Relaxed structures: InAs

One point defect at a time was put into InAs: In vacancy; O interstitial. The perfect cell has 36 atoms. Its lattice was held, and the atoms relaxed.

A neutral In vacancy in InAs (P63mc), 36-atom cell, relaxed in PBEsol (Quantum ESPRESSO):
{"group": "R3m", "cell": {"a": 12.885, "c": 21.174}, "sites": [["As", "3a", 0, 0, 0.0136], ["As", "3a", 0, 0, 0.3264], ["As", "3a", 0, 0, 0.6812], ["As", "9b", 0.1961, 0.0981, 0.1858], ["As", "9b", 0.2216, 0.1108, 0.5127], ["As", "9b", 0.2218, 0.4436, 0.5136], ["As", "18c", 0.0008, 0.3354, 0.6808], ["In", "3a", 0, 0, 0.5568], ["In", "3a", 0, 0, 0.8884], ["In", "9b", 0.2098, 0.1049, 0.3863], ["In", "9b", 0.2203, 0.1101, 0.0608], ["In", "9b", 0.2213, 0.4425, 0.3882], ["In", "18c", 0.007, 0.3382, 0.8881]]}

A neutral O interstitial in InAs (P63mc), 36-atom cell, relaxed in PBEsol (Quantum ESPRESSO):
37
Lattice="0 7.4392 7.0579 -6.4425 3.7196 -7.0579 -6.4425 -3.7196 7.0579" pbc="T T T"
As -8.561 2.491 -4.523
As -6.408 6.133 -4.459
As -4.292 2.526 -4.026
As -10.739 1.296 -1.146
As -6.485 8.609 -0.984
As -6.451 1.241 -0.904
As -2.138 1.241 -0.899
As -8.586 4.904 -0.909
As -4.295 4.991 -0.741
In -8.643 2.405 -0.038
In -4.296 2.464 0.001
In -6.488 6.185 0.019
O -10.725 -0.472 1.397
As -6.474 -1.229 2.534
As -8.625 2.412 2.596
As -4.296 2.447 2.636
As -10.738 6.177 2.586
As -6.455 6.171 2.636
As -2.135 6.171 2.638
In -8.592 4.893 3.438
In -6.459 1.221 3.508
In -2.133 1.222 3.509
In -4.295 4.934 3.504
In -6.513 8.634 3.523
In -10.738 1.329 3.717
As -6.448 1.184 6.148
As -8.549 4.888 6.07
As -4.296 4.932 6.141
In -10.737 6.207 6.562
In -6.389 -1.313 7.022
In -4.296 2.436 7.003
In -6.457 6.193 6.968
In -2.136 6.192 6.97
In -8.545 2.466 7.078
In -4.296 4.999 10.369
In -6.44 1.175 10.5
In -8.518 4.912 10.587
